Relaxed structures: SnGeBi4Te8

In a sheet of SnGeBi4Te8, every Te atom was replaced by S or Se. Each began in the structure of SnGeBi4Te8, and the atoms and the in-plane lattice relaxed within its symmetry.

A sheet of SnGeBi4Te8, relaxed in optB88-vdW (CP2K):
14
Lattice="7.6458 0 0 0 4.4107 0 0 0 24.2561" pbc="T T F"
Te 0.006 0 6.291
Te 3.82 2.205 6.299
Bi 6.375 2.205 8.048
Bi 2.55 0 8.065
Te 5.103 0 10.166
Te 1.262 2.205 10.182
Bi 7.641 0 12.303
Bi 3.823 2.205 12.256
Te 2.565 0 14.048
Te 6.344 2.205 14.076
Ge 5.125 0 16.55
Sn 1.26 2.205 16.519
Te 3.939 2.205 17.982
Te 7.531 0 18.066

A sheet of SnGeBi4S8, relaxed in PBE (VASP):
14
Lattice="6.9395 0 0 0 4.0078 0 0 0 23.0424" pbc="T T F"
S 6.936 0 6.372
S 3.463 2.004 6.374
Bi 2.307 0 7.828
Bi 5.779 2.004 7.83
S 4.626 0 9.733
S 1.15 2.004 9.737
Bi 6.934 0 11.611
Bi 3.47 2.004 11.603
S 2.31 0 13.099
S 5.779 2.004 13.11
Ge 4.657 0 15.635
Sn 1.154 2.004 15.58
S 6.824 0 16.836
S 3.597 2.004 16.782

A sheet of SnGeBi4S8, relaxed in optB88-vdW (CP2K):
14
Lattice="6.9821 0 0 0 4.0311 0 0 0 23.0424" pbc="T T F"
S 0.001 0 6.35
S 3.487 2.016 6.352
Bi 2.324 0 7.818
Bi 5.818 2.016 7.821
S 4.658 0 9.734
S 1.157 2.016 9.74
Bi 6.977 0 11.622
Bi 3.493 2.016 11.618
S 2.329 0 13.119
S 5.811 2.016 13.134
Ge 4.684 0 15.611
Sn 1.154 2.016 15.582
S 6.848 0 16.848
S 3.626 2.016 16.78

A sheet of SnGeBi4Se8, relaxed in PBE (VASP):
14
Lattice="7.1853 0 0 0 4.1517 0 0 0 23.5526" pbc="T T F"
Se 7.182 0 6.397
Se 3.585 2.076 6.4
Bi 2.39 0 7.97
Bi 5.985 2.076 7.97
Se 4.789 0 9.949
Se 1.189 2.076 9.955
Bi 7.179 0 11.899
Bi 3.592 2.076 11.886
Se 2.394 0 13.499
Se 5.979 2.076 13.512
Ge 4.821 0 15.941
Sn 1.196 2.076 15.896
Se 3.718 2.076 17.202
Se 7.075 0 17.266

A sheet of SnGeBi4Se8, relaxed in optB88-vdW (CP2K):
14
Lattice="7.2177 0 0 0 4.1703 0 0 0 23.5526" pbc="T T F"
Se 7.215 0 6.332
Se 3.599 2.085 6.337
Bi 2.4 0 7.927
Bi 6.012 2.085 7.924
Se 4.813 0 9.919
Se 1.191 2.085 9.93
Bi 7.211 0 11.896
Bi 3.609 2.085 11.876
Se 2.412 0 13.5
Se 6 2.085 13.52
Ge 4.847 0 15.992
Sn 1.199 2.085 15.961
Se 3.737 2.085 17.276
Se 7.105 0 17.351
